Relaxed structures: MgZnO2

Hydrostatic pressure was applied to MgZnO2. The atoms and the lattice relaxed at each pressure.

MgZnO2 (Pmmn), relaxed in r2SCAN+D4 (VASP):
{"group": "Pmmn", "origin": 2, "cell": {"a": 2.994, "b": 4.222, "c": 5.972}, "sites": [["Mg", "2a", 0.25, 0.25, 0.6258], ["O", "2b", 0.25, 0.75, 0.1303], ["O", "2b", 0.25, 0.75, 0.618], ["Zn", "2a", 0.25, 0.25, 0.1272]]}

MgZnO2 (Pmmn), relaxed in vdW-DF-C09 (SIESTA):
{"group": "Pmmn", "origin": 2, "cell": {"a": 3.019, "b": 4.254, "c": 5.998}, "sites": [["Mg", "2a", 0.25, 0.25, 0.628], ["O", "2b", 0.25, 0.75, 0.1272], ["O", "2b", 0.25, 0.75, 0.6196], ["Zn", "2a", 0.25, 0.25, 0.1265]]}

MgZnO2 (Pmmn), at 4 GPa, relaxed in r2SCAN (VASP):
{"group": "Pmmn", "origin": 2, "cell": {"a": 2.981, "b": 4.202, "c": 5.947}, "sites": [["Mg", "2a", 0.25, 0.25, 0.6258], ["O", "2b", 0.25, 0.75, 0.1302], ["O", "2b", 0.25, 0.75, 0.6178], ["Zn", "2a", 0.25, 0.25, 0.1275]]}

MgZnO2 (Pmmn), at 4 GPa, relaxed in PBEsol (VASP):
{"group": "Pmmn", "origin": 2, "cell": {"a": 2.986, "b": 4.209, "c": 5.944}, "sites": [["Mg", "2a", 0.25, 0.25, 0.6266], ["O", "2b", 0.25, 0.75, 0.129], ["O", "2b", 0.25, 0.75, 0.6183], ["Zn", "2a", 0.25, 0.25, 0.127]]}

MgZnO2 (Pmmn), at 4 GPa, relaxed in vdW-DF-C09 (SIESTA):
{"group": "Pmmn", "origin": 2, "cell": {"a": 2.991, "b": 4.224, "c": 5.953}, "sites": [["Mg", "2a", 0.25, 0.25, 0.6271], ["O", "2b", 0.25, 0.75, 0.1278], ["O", "2b", 0.25, 0.75, 0.6197], ["Zn", "2a", 0.25, 0.25, 0.1259]]}

MgZnO2 (Pmmn), at 8 GPa, relaxed in r2SCAN (VASP):
{"group": "Pmmn", "origin": 2, "cell": {"a": 2.962, "b": 4.175, "c": 5.909}, "sites": [["Mg", "2a", 0.25, 0.25, 0.6257], ["O", "2b", 0.25, 0.75, 0.1305], ["O", "2b", 0.25, 0.75, 0.6177], ["Zn", "2a", 0.25, 0.25, 0.1273]]}

MgZnO2 (Pmmn), at 8 GPa, relaxed in PBEsol (VASP):
{"group": "Pmmn", "origin": 2, "cell": {"a": 2.966, "b": 4.181, "c": 5.904}, "sites": [["Mg", "2a", 0.25, 0.25, 0.6265], ["O", "2b", 0.25, 0.75, 0.1292], ["O", "2b", 0.25, 0.75, 0.618], ["Zn", "2a", 0.25, 0.25, 0.1271]]}

MgZnO2 (Pmmn), at 8 GPa, relaxed in vdW-DF-C09 (SIESTA):
{"group": "Pmmn", "origin": 2, "cell": {"a": 2.972, "b": 4.199, "c": 5.913}, "sites": [["Mg", "2a", 0.25, 0.25, 0.6272], ["O", "2b", 0.25, 0.75, 0.128], ["O", "2b", 0.25, 0.75, 0.6193], ["Zn", "2a", 0.25, 0.25, 0.1262]]}

MgZnO2 (Pmmn), at 12 GPa, relaxed in r2SCAN (VASP):
{"group": "Pmmn", "origin": 2, "cell": {"a": 2.943, "b": 4.152, "c": 5.873}, "sites": [["Mg", "2a", 0.25, 0.25, 0.6256], ["O", "2b", 0.25, 0.75, 0.1306], ["O", "2b", 0.25, 0.75, 0.6175], ["Zn", "2a", 0.25, 0.25, 0.1272]]}

MgZnO2 (Pmmn), at 12 GPa, relaxed in PBEsol (VASP):
{"group": "Pmmn", "origin": 2, "cell": {"a": 2.948, "b": 4.155, "c": 5.867}, "sites": [["Mg", "2a", 0.25, 0.25, 0.6265], ["O", "2b", 0.25, 0.75, 0.1294], ["O", "2b", 0.25, 0.75, 0.6178], ["Zn", "2a", 0.25, 0.25, 0.1273]]}

MgZnO2 (Pmmn), at 12 GPa, relaxed in r2SCAN+D4 (VASP):
{"group": "Pmmn", "origin": 2, "cell": {"a": 2.936, "b": 4.141, "c": 5.86}, "sites": [["Mg", "2a", 0.25, 0.25, 0.6255], ["O", "2b", 0.25, 0.75, 0.1308], ["O", "2b", 0.25, 0.75, 0.6174], ["Zn", "2a", 0.25, 0.25, 0.1272]]}

MgZnO2 (Pmmn), at 12 GPa, relaxed in vdW-DF-C09 (SIESTA):
{"group": "Pmmn", "origin": 2, "cell": {"a": 2.957, "b": 4.169, "c": 5.873}, "sites": [["Mg", "2a", 0.25, 0.25, 0.6276], ["O", "2b", 0.25, 0.75, 0.128], ["O", "2b", 0.25, 0.75, 0.6185], ["Zn", "2a", 0.25, 0.25, 0.1273]]}
